Computed properties of Ag2PbGeTe4 (Ama2)

Ag2PbGeTe4 was modelled from Ag2PbGeS4 (Ama2) by replacing S by Te.

Structure relaxed by r2SCAN in the program VASP. Also run on that structure: the hybrid HSE06@PBE (GPAW). Relaxed separately: PBEsol (GPAW).

Computing times, on virtual CPUs of a shared Intel Xeon server
Method | k-points | One run
r2SCAN (VASP) | 3×5×5 | not given
r2SCAN (GPAW) | 3×5×5 | 37 min on 8 CPUs
PBEsol (GPAW) | 3×5×5 | 4.2 min on 8 CPUs
mBJ (VASP) | 3×5×5 | not given
HSE06@PBE (GPAW) | 2×3×3 | 7.7 min on 8 CPUs
One run is the wall time to compute the 16-atom cell from scratch, at fixed geometry with those k-points, plus any analysis of its bands, orbitals and charges, which differs between methods.

Spin-orbit coupling is left out of the properties listed below, though the crystal holds Pb and Te.

The crystal is orthorhombic (Ama2). Its primitive cell in fractional coordinates:
a, b, c = 11.189, 6.962, 6.962 Å; α, β, γ = 110.6°, 90°, 90°
Te 0.9533 0.5305 0.905
Te 0.75 0.9937 0.7645
Te 0.75 0.2882 0.3542
Te 0.5467 0.5305 0.905
Te 0.4533 0.905 0.5305
Te 0.25 0.7645 0.9937
Te 0.25 0.3542 0.2882
Te 0.0467 0.905 0.5305
Ge 0.75 0.3608 0.7491
Ge 0.25 0.7491 0.3608
Ag 0.9265 0.541 0.3144
Ag 0.5735 0.541 0.3144
Ag 0.4265 0.3144 0.541
Ag 0.0735 0.3144 0.541
Pb 0 0.9988 0.9988
Pb 0.5 0.9988 0.9988

Ge has 4 Te at 2.60 to 2.62 Å.

Property | Method and value
Band gap (eV) | r2SCAN gives 0.82, HSE06@PBE gives 1.01, PBEsol gives 0.27
Formation energy (eV/atom) | r2SCAN gives −0.167, PBEsol gives −0.079
Volume per atom (Å³) | r2SCAN gives 31.73, PBEsol gives 29.80
Harmonic-mean electron mass (m_e) | r2SCAN gives 0.729

In r2SCAN the gap is nearly direct; the valence edge is mainly Te p; the conduction edge is mainly Te p and Ge s. mBJ in the program VASP disagrees on the harmonic-mean electron mass, giving 1.294 m_e.

At 0 K, the machine-learned potential MACE-MPA-0 finds a vibration that is very soft or unstable.